Relaxed structures: Ta2Pt2SiGe

In Ta2Pt2SiGe, every Pt atom was replaced by Co or Ru. Each began in the structure of Ta2Pt2SiGe, and the atoms and the lattice relaxed within its symmetry.

Ta2Pt2SiGe (Pm), relaxed in r2SCAN+rVV10 (doubtful: the result may have an error that comes from the set-up or the analysis):
{"group": "Pm", "cell": {"a": 4.195, "b": 3.499, "c": 6.524, "beta": 101.34}, "sites": [["Ge", "1a", 0.3473, 0, 0.8186], ["Pt", "1a", 0.184, 0, 0.158], ["Pt", "1b", 0.8162, 0.5, 0.8483], ["Si", "1b", 0.6494, 0.5, 0.1803], ["Ta", "1a", 0.7556, 0, 0.503], ["Ta", "1b", 0.2475, 0.5, 0.4918]]}

Ta2Pt2SiGe (Pm), relaxed in HSE06 (doubtful: the result may have an error that comes from the set-up or the analysis):
{"group": "Pm", "cell": {"a": 4.188, "b": 3.526, "c": 6.513, "beta": 101.61}, "sites": [["Ge", "1a", 0.3519, 0, 0.8192], ["Pt", "1a", 0.1834, 0, 0.1561], ["Pt", "1b", 0.8186, 0.5, 0.8506], ["Si", "1b", 0.6441, 0.5, 0.1791], ["Ta", "1a", 0.7558, 0, 0.5046], ["Ta", "1b", 0.2462, 0.5, 0.4903]]}

Ta2Pt2SiGe (Pm), relaxed in HISS (doubtful: the result may have an error that comes from the set-up or the analysis):
{"group": "Pm", "cell": {"a": 4.174, "b": 3.516, "c": 6.485, "beta": 101.53}, "sites": [["Ge", "1a", 0.3528, 0, 0.8192], ["Pt", "1a", 0.1829, 0, 0.1551], ["Pt", "1b", 0.8191, 0.5, 0.8516], ["Si", "1b", 0.6433, 0.5, 0.179], ["Ta", "1a", 0.7556, 0, 0.505], ["Ta", "1b", 0.2463, 0.5, 0.4902]]}

Ta2Co2SiGe (Pm), relaxed in PBEsol (doubtful: the result may have an error that comes from the set-up or the analysis):
{"group": "Pm", "cell": {"a": 4.132, "b": 3.289, "c": 6.255, "beta": 100.81}, "sites": [["Co", "1a", 0.1685, 0, 0.1643], ["Co", "1b", 0.8225, 0.5, 0.8399], ["Ge", "1a", 0.3535, 0, 0.8364], ["Si", "1b", 0.6539, 0.5, 0.1666], ["Ta", "1a", 0.7565, 0, 0.5151], ["Ta", "1b", 0.2452, 0.5, 0.4776]]}

Ta2Co2SiGe (Pm), relaxed in r2SCAN+rVV10 (doubtful: the result may have an error that comes from the set-up or the analysis):
{"group": "Pm", "cell": {"a": 4.138, "b": 3.328, "c": 6.221, "beta": 101.02}, "sites": [["Co", "1a", 0.1749, 0, 0.1646], ["Co", "1b", 0.8189, 0.5, 0.8404], ["Ge", "1a", 0.3572, 0, 0.8357], ["Si", "1b", 0.648, 0.5, 0.1667], ["Ta", "1a", 0.7571, 0, 0.5169], ["Ta", "1b", 0.244, 0.5, 0.4757]]}

Ta2Co2SiGe (Pm), relaxed in HSE06 (doubtful: the result may have an error that comes from the set-up or the analysis):
{"group": "Pm", "cell": {"a": 4.168, "b": 3.335, "c": 6.198, "beta": 101.34}, "sites": [["Co", "1a", 0.1854, 0, 0.1627], ["Co", "1b", 0.8142, 0.5, 0.844], ["Ge", "1a", 0.3632, 0, 0.8348], ["Si", "1b", 0.6376, 0.5, 0.1662], ["Ta", "1a", 0.758, 0, 0.5212], ["Ta", "1b", 0.2417, 0.5, 0.4711]]}

Ta2Co2SiGe (Pm), relaxed in HISS (doubtful: the result may have an error that comes from the set-up or the analysis):
{"group": "Pm", "cell": {"a": 4.166, "b": 3.329, "c": 6.148, "beta": 101.59}, "sites": [["Co", "1a", 0.1892, 0, 0.1613], ["Co", "1b", 0.8119, 0.5, 0.846], ["Ge", "1a", 0.3667, 0, 0.8345], ["Si", "1b", 0.6328, 0.5, 0.1656], ["Ta", "1a", 0.7586, 0, 0.5228], ["Ta", "1b", 0.2408, 0.5, 0.4698]]}

Ta2Ru2SiGe (Pm), relaxed in PBEsol (doubtful: the result may have an error that comes from the set-up or the analysis):
{"group": "Pm", "cell": {"a": 4.305, "b": 3.134, "c": 6.728, "beta": 100.88}, "sites": [["Ge", "1a", 0.336, 0, 0.8297], ["Ru", "1a", 0.1766, 0, 0.1658], ["Ru", "1b", 0.8182, 0.5, 0.8379], ["Si", "1b", 0.6624, 0.5, 0.172], ["Ta", "1a", 0.7556, 0, 0.5058], ["Ta", "1b", 0.2512, 0.5, 0.4887]]}

Ta2Ru2SiGe (Pm), relaxed in r2SCAN+rVV10 (doubtful: the result may have an error that comes from the set-up or the analysis):
{"group": "Pm", "cell": {"a": 4.312, "b": 3.158, "c": 6.711, "beta": 100.32}, "sites": [["Ge", "1a", 0.3362, 0, 0.8271], ["Ru", "1a", 0.1785, 0, 0.1658], ["Ru", "1b", 0.8171, 0.5, 0.8382], ["Si", "1b", 0.6635, 0.5, 0.1746], ["Ta", "1a", 0.755, 0, 0.5082], ["Ta", "1b", 0.2497, 0.5, 0.4862]]}

Ta2Ru2SiGe (Pm), relaxed in HSE06 (doubtful: the result may have an error that comes from the set-up or the analysis):
{"group": "Pm", "cell": {"a": 4.371, "b": 3.135, "c": 6.694, "beta": 101.25}, "sites": [["Ge", "1a", 0.3441, 0, 0.8293], ["Ru", "1a", 0.1809, 0, 0.1636], ["Ru", "1b", 0.8171, 0.5, 0.8413], ["Si", "1b", 0.653, 0.5, 0.1714], ["Ta", "1a", 0.7564, 0, 0.5125], ["Ta", "1b", 0.2486, 0.5, 0.4818]]}

Ta2Ru2SiGe (Pm), relaxed in HISS (doubtful: the result may have an error that comes from the set-up or the analysis):
{"group": "Pm", "cell": {"a": 4.387, "b": 3.125, "c": 6.641, "beta": 101.44}, "sites": [["Ge", "1a", 0.3487, 0, 0.8286], ["Ru", "1a", 0.1808, 0, 0.1614], ["Ru", "1b", 0.8177, 0.5, 0.8435], ["Si", "1b", 0.6488, 0.5, 0.1718], ["Ta", "1a", 0.7568, 0, 0.5157], ["Ta", "1b", 0.2472, 0.5, 0.4789]]}

Ta2Co2SiGe (Pm), held on the lattice of Ta2Pt2SiGe, relaxed in r2SCAN (doubtful: the result may have an error that comes from the set-up or the analysis):
{"group": "Pm", "cell": {"a": 4.208, "b": 3.515, "c": 6.54, "beta": 101.36}, "sites": [["Co", "1a", 0.2076, 0, 0.1699], ["Co", "1b", 0.7958, 0.5, 0.8372], ["Ge", "1a", 0.3545, 0, 0.83], ["Si", "1b", 0.643, 0.5, 0.1717], ["Ta", "1a", 0.7557, 0, 0.516], ["Ta", "1b", 0.2433, 0.5, 0.4751]]}

Ta2Co2SiGe (Pm), held on the lattice of Ta2Pt2SiGe, relaxed in PBEsol (doubtful: the result may have an error that comes from the set-up or the analysis):
{"group": "Pm", "cell": {"a": 4.196, "b": 3.479, "c": 6.52, "beta": 101.45}, "sites": [["Co", "1a", 0.1951, 0, 0.1696], ["Co", "1b", 0.8034, 0.5, 0.8366], ["Ge", "1a", 0.3533, 0, 0.8322], ["Si", "1b", 0.6475, 0.5, 0.1704], ["Ta", "1a", 0.7563, 0, 0.5154], ["Ta", "1b", 0.2443, 0.5, 0.4759]]}

Ta2Co2SiGe (Pm), held on the lattice of Ta2Pt2SiGe, relaxed in r2SCAN+rVV10 (doubtful: the result may have an error that comes from the set-up or the analysis):
{"group": "Pm", "cell": {"a": 4.195, "b": 3.5, "c": 6.524, "beta": 101.35}, "sites": [["Co", "1a", 0.2033, 0, 0.1695], ["Co", "1b", 0.7989, 0.5, 0.8373], ["Ge", "1a", 0.354, 0, 0.8306], ["Si", "1b", 0.6443, 0.5, 0.1712], ["Ta", "1a", 0.7559, 0, 0.5161], ["Ta", "1b", 0.2436, 0.5, 0.4754]]}

Ta2Co2SiGe (Pm), held on the lattice of Ta2Pt2SiGe, relaxed in HSE06 (doubtful: the result may have an error that comes from the set-up or the analysis):
{"group": "Pm", "cell": {"a": 4.188, "b": 3.524, "c": 6.512, "beta": 101.58}, "sites": [["Co", "1a", 0.2094, 0, 0.166], ["Co", "1b", 0.7963, 0.5, 0.8429], ["Ge", "1a", 0.3615, 0, 0.8301], ["Si", "1b", 0.635, 0.5, 0.1704], ["Ta", "1a", 0.7563, 0, 0.5181], ["Ta", "1b", 0.2415, 0.5, 0.4725]]}

Ta2Co2SiGe (Pm), held on the lattice of Ta2Pt2SiGe, relaxed in HISS (doubtful: the result may have an error that comes from the set-up or the analysis):
{"group": "Pm", "cell": {"a": 4.174, "b": 3.517, "c": 6.483, "beta": 101.48}, "sites": [["Co", "1a", 0.2151, 0, 0.1666], ["Co", "1b", 0.7922, 0.5, 0.8452], ["Ge", "1a", 0.3607, 0, 0.8279], ["Si", "1b", 0.6351, 0.5, 0.1711], ["Ta", "1a", 0.756, 0, 0.5165], ["Ta", "1b", 0.241, 0.5, 0.4727]]}
